Relaxed structures: RhO2

Films of RhO2 with (110) faces were cut to different thicknesses. Each has the bulk's composition, and bare surfaces. The in-plane lattice was held at the bulk's, and all atoms relaxed.

The (110) surface of RhO2 (Pa-3), 3.4 Å film, relaxed in r2SCAN:
12
Lattice="4.8358 0 0 0 6.8389 0 0 0 16.1267" pbc="T T F"
O 0.632 1.597 6.517
O 1.539 4.472 7.09
O 3.231 2.452 7.224
Rh 0.123 3.247 7.23
Rh 0.083 0.102 7.486
O 4.063 5.151 7.607
O 1.645 6.817 8.52
Rh 2.501 5.027 8.641
Rh 2.541 1.882 8.897
O 0.813 2.677 8.903
O 3.957 0.657 9.036
O 3.05 3.532 9.61

The (110) surface of RhO2 (Pa-3), 3.4 Å film, relaxed in PBEsol:
12
Lattice="4.8136 0 0 0 6.8075 0 0 0 16.1267" pbc="T T F"
O 0.612 1.58 6.514
O 1.533 4.445 7.084
O 3.217 2.444 7.222
Rh 0.119 3.24 7.235
Rh 0.091 0.102 7.495
O 4.055 5.135 7.581
O 1.648 6.778 8.546
Rh 2.498 5.004 8.632
Rh 2.526 1.865 8.892
O 0.81 2.662 8.905
O 3.94 0.66 9.042
O 3.018 3.526 9.612

The (110) surface of RhO2 (Pa-3), 5.1 Å film, relaxed in r2SCAN:
18
Lattice="4.8358 0 0 0 6.8389 0 0 0 17.8285" pbc="T T F"
O 0.263 1.363 6.547
Rh 4.694 3.132 7.202
O 2.945 2.551 7.284
O 1.23 4.74 7.286
Rh 0.219 6.516 7.376
O 3.799 5.056 7.536
O 1.955 0.038 8.068
O 4.152 0.601 8.927
Rh 2.418 1.71 8.914
O 0.684 2.819 8.902
Rh 2.418 5.129 8.914
O 2.881 3.381 9.76
O 1.037 5.202 10.293
O 1.891 0.868 10.544
Rh 4.617 3.742 10.452
O 3.606 5.518 10.543
Rh 0.142 0.287 10.627
O 4.573 2.057 11.282

The (110) surface of RhO2 (Pa-3), 5.1 Å film, relaxed in PBEsol:
18
Lattice="4.8136 0 0 0 6.8075 0 0 0 17.8285" pbc="T T F"
O 0.485 1.644 6.466
Rh 0.069 0.03 7.321
O 3.082 2.576 7.315
Rh 0.003 3.291 7.257
O 1.511 4.423 7.262
O 4.018 5.125 7.77
O 1.876 0.011 8.003
O 4.117 0.752 8.915
Rh 2.407 1.702 8.914
O 0.697 2.651 8.914
Rh 2.407 5.106 8.914
O 2.938 3.392 9.826
O 0.795 5.086 10.058
O 1.731 0.827 10.514
Rh 4.745 3.374 10.507
Rh 4.81 0.112 10.572
O 3.302 5.788 10.567
O 4.329 1.76 11.363

The (110) surface of RhO2 (Pa-3), 6.8 Å film, relaxed in r2SCAN:
24
Lattice="4.8358 0 0 0 6.8389 0 0 0 19.5304" pbc="T T F"
O 0.567 1.693 6.514
O 3.148 2.508 7.244
O 1.552 4.435 7.218
Rh 0.043 0.082 7.341
Rh 0.036 3.316 7.291
O 4.055 5.163 7.767
O 1.859 0.025 7.991
Rh 2.394 5.109 8.825
Rh 2.482 1.761 8.863
O 4.166 0.753 8.971
O 0.749 2.678 8.966
O 3.127 3.441 9.657
O 0.709 5.108 9.873
O 1.748 0.957 10.559
O 3.167 5.87 10.565
Rh 4.811 3.44 10.706
Rh 0.065 6.788 10.667
O 4.277 1.684 11.539
O 1.637 3.386 11.763
Rh 2.461 1.628 12.19
Rh 2.454 5.232 12.24
O 3.97 4.114 12.313
O 0.73 6.04 12.286
O 2.985 0.017 13.016

The (110) surface of RhO2 (Pa-3), 6.8 Å film, relaxed in PBEsol:
24
Lattice="4.8136 0 0 0 6.8075 0 0 0 19.5304" pbc="T T F"
O 0.549 1.683 6.525
O 1.561 4.408 7.223
Rh 0.043 0.083 7.344
O 3.127 2.504 7.258
Rh 0.03 3.314 7.308
O 4.048 5.143 7.774
O 1.869 0.022 7.987
Rh 2.388 5.091 8.833
Rh 2.467 1.744 8.872
O 4.144 0.756 8.978
O 0.738 2.657 8.98
O 3.104 3.428 9.669
O 0.697 5.082 9.862
O 3.145 5.853 10.55
O 1.738 0.946 10.552
Rh 4.795 3.419 10.698
Rh 0.061 6.765 10.658
O 4.275 1.68 11.543
O 1.641 3.367 11.757
Rh 2.45 1.619 12.187
Rh 2.437 5.195 12.222
O 3.968 4.101 12.307
O 0.72 6.006 12.272
O 2.956 0.019 13.005
